Crystal record: CsK7Fe2O6 (C2/m)

The starting structure is that of RbNa7Co2O6 (C2/m), with Co replaced by Fe, Rb replaced by Cs, and Na replaced by K.

Method
VASP relaxed the atoms and the lattice in PBE+U, with PBE PAW potentials (O, K_sv, Fe_pv, Cs_sv), a 520 eV cutoff, Gaussian smearing of 0.05 eV, U = 5.3 eV on Fe d and 5×5×2 k-points along the computed cell's own vectors. r2SCAN was run once at that geometry, with no U, from the same starting spins. The spins are collinear and spin–orbit coupling is left out, so no moment has an orbital part. An atom's moment is the part within a sphere round it, so the atoms' moments needn't add up to the cell's. In a test, such moments on V to Ni lay typically 0.2 to 0.4 μB from measured ordered moments. In a test, a search of spin orders like the one below ended with antiparallel spins for three in four known antiferromagnets, and with parallel ones for seven in eight ferromagnets.

Computing times, on virtual CPUs of a shared server
Method | k-points | Work | Runs | Total CPU time
PBE+U (VASP) | 5×5×2 | 1 cell of 16 atoms, relaxed | 4 | 1.9 h
r2SCAN (VASP) | 5×5×2 | 1 cell of 16 atoms, fixed geometry | 1 | 66 min
A total includes any relaxation, mostly from another method's geometry, and further runs for band edges, spin states, other properties or references, whose cells and meshes can differ.

A machine-learned potential finds that the relaxed structure, once disturbed, distorts and gains about 12 meV per atom or more. The PBE+U formation energy is against the pure elements, each relaxed by the same method but with no U on Fe. It includes the fitted corrections of Wang et al. (2021) that the Materials Project uses: −0.687 eV for each O and −2.256 eV for each Fe. In a test on known compounds, such values lay typically 0.05 eV per atom from measured enthalpies, and over 0.18 in one case of ten. It doesn't show whether the crystal is stable against other compounds.

Structure
The crystal is monoclinic, C2/m (No. 12), with a = 12.071 Å, b = 5.111 Å, c = 11.891 Å, β = 92.2°. These and the sites are of the conventional cell, and the computed one has 16 atoms.

Element | Site | Position | Spin moment in PBE+U (μB) | Spin moment in r2SCAN (μB)
O | 4i | 0.5646, 0, 0.2339 | 0.07 | 0.14
O | 4i | 0.3189, 0, 0.1152 | 0.09 | 0.16
O | 4i | 0.3232, 0, 0.3884 | 0.07 | 0.14
K | 4i | 0.1322, 0, 0.2261 | 0.00 | 0.00
K | 4i | 0.2774, 0, 0.6028 | 0.00 | 0.00
K | 4i | 0.7648, 0, 0.1004 | 0.00 | 0.00
K | 2b | 0, 1/2, 0 | 0.00 | 0.00
Fe | 4i | 0.4076, 0, 0.2550 | 3.68 | 3.53
Cs | 2c | 0, 0, 1/2 | 0.00 | −0.01

Results
Property | Method and value
Net spin moment of the 16-atom cell | PBE+U gives 8.00 μB, r2SCAN gives 8.00 μB
Formation energy | PBE+U gives −1.443 eV/atom
Volume | PBE+U gives 22.91 Å³ per atom

In PBE+U the state given has parallel spins, and a gap at the computed k-points. Its spins started with sizes of 5 μB on Fe. The crystal was first relaxed from a start with parallel spins, and one other pattern of signs was then tried at that geometry. The first state is the one given. The other had antiparallel spins that cancel, and lay within 1 meV per atom of Fe of it, above or below. So small a difference leaves the true order open. The relaxation kept the symmetry of the atoms and their starting spins. Any distortions of under 0.02 Å were then averaged out.